Relaxed structures: NiAl5

Films of NiAl5 with (10-10) faces were cut to different thicknesses. Each has the bulk's composition, and bare surfaces. The in-plane lattice was held at the bulk's, and all atoms relaxed.

The (10-10) surface of NiAl5 (P-3m1), 4.9 Å film, relaxed in r2SCAN:
12
Lattice="2.7996 0 0 0 12.9884 0 0 0 17.0782" pbc="T T F"
Al 0 4.675 6.325
Al 0 2.148 6.957
Al 1.4 6.739 7.334
Ni 1.4 0.35 7.509
Al 0 11.418 7.479
Al 0 8.877 8.301
Al 1.4 4.111 8.777
Al 1.4 1.571 9.599
Ni 0 12.638 9.569
Al 0 6.25 9.744
Al 1.4 10.84 10.121
Al 1.4 8.313 10.753

The (10-10) surface of NiAl5 (P-3m1), 4.9 Å film, relaxed in PBEsol:
12
Lattice="2.8123 0 0 0 12.9903 0 0 0 17.0782" pbc="T T F"
Al 0 4.67 6.356
Al 0 2.132 6.931
Al 1.406 6.752 7.334
Al 0 11.433 7.448
Ni 1.406 0.356 7.525
Al 0 8.903 8.269
Al 1.406 4.087 8.809
Al 1.406 1.557 9.63
Ni 0 12.634 9.553
Al 0 6.238 9.744
Al 1.406 10.858 10.148
Al 1.406 8.32 10.722

The (10-10) surface of NiAl5 (P-3m1), 7.3 Å film, relaxed in r2SCAN:
18
Lattice="2.7996 0 0 0 12.9884 0 0 0 19.5251" pbc="T T F"
Al 0 4.864 6.061
Al 0 2.37 7.072
Al 1.4 6.895 7.308
Al 0 11.598 7.541
Ni 1.4 0.538 7.678
Al 1.4 4.412 8.535
Al 0 8.994 8.469
Al 1.4 1.953 9.614
Ni 0 0 9.763
Al 0 6.494 9.763
Al 1.4 11.035 9.911
Al 1.4 8.577 10.99
Al 0 3.994 11.056
Ni 1.4 12.451 11.847
Al 0 1.391 11.984
Al 1.4 6.093 12.217
Al 0 10.619 12.453
Al 0 8.124 13.464

The (10-10) surface of NiAl5 (P-3m1), 7.3 Å film, relaxed in PBEsol:
18
Lattice="2.8123 0 0 0 12.9903 0 0 0 19.5251" pbc="T T F"
Al 0 4.846 6.049
Al 0 2.351 7.047
Al 1.406 6.888 7.282
Al 0 11.615 7.504
Ni 1.406 0.543 7.703
Al 0 9.004 8.426
Al 1.406 4.404 8.543
Al 1.406 1.949 9.638
Ni 0 0 9.763
Al 0 6.495 9.763
Al 1.406 11.042 9.887
Al 1.406 8.586 10.982
Al 0 3.987 11.099
Ni 1.406 12.447 11.822
Al 0 1.375 12.022
Al 1.406 6.102 12.243
Al 0 10.639 12.478
Al 0 8.145 13.476

The (10-10) surface of NiAl5 (P-3m1), 9.8 Å film, relaxed in r2SCAN:
24
Lattice="2.7996 0 0 0 12.9884 0 0 0 21.972" pbc="T T F"
Al 0 4.627 6.281
Al 0 11.605 7.136
Al 1.4 6.777 7.318
Al 0 2.18 7.436
Ni 1.4 0.341 7.993
Al 0 9.017 8.226
Al 1.4 4.339 8.729
Al 1.4 11.128 9.471
Al 0 6.581 9.76
Al 1.4 1.897 10.038
Ni 0 12.937 10.006
Al 1.4 8.797 10.808
Al 0 4.191 11.164
Al 0 11.092 11.934
Ni 1.4 0.052 11.966
Al 1.4 6.408 12.212
Al 0 1.86 12.501
Al 0 8.649 13.243
Al 1.4 3.971 13.746
Ni 0 12.647 13.979
Al 1.4 10.809 14.536
Al 0 6.211 14.654
Al 1.4 1.383 14.836
Al 1.4 8.361 15.691

The (10-10) surface of NiAl5 (P-3m1), 9.8 Å film, relaxed in PBEsol:
24
Lattice="2.8123 0 0 0 12.9903 0 0 0 21.972" pbc="T T F"
Al 0 4.591 6.279
Al 0 11.621 7.091
Al 1.406 6.759 7.294
Al 0 2.135 7.404
Ni 1.406 0.321 8.011
Al 0 9.021 8.162
Al 1.406 4.313 8.737
Al 1.406 11.116 9.44
Al 0 6.581 9.743
Al 1.406 1.867 10.048
Ni 0 12.911 10.008
Al 1.406 8.798 10.794
Al 0 4.192 11.178
Al 0 11.123 11.924
Ni 1.406 0.079 11.964
Al 1.406 6.41 12.229
Al 0 1.875 12.532
Al 0 8.678 13.235
Al 1.406 3.97 13.81
Ni 0 12.67 13.961
Al 1.406 10.855 14.568
Al 0 6.231 14.678
Al 1.406 1.369 14.881
Al 1.406 8.4 15.693
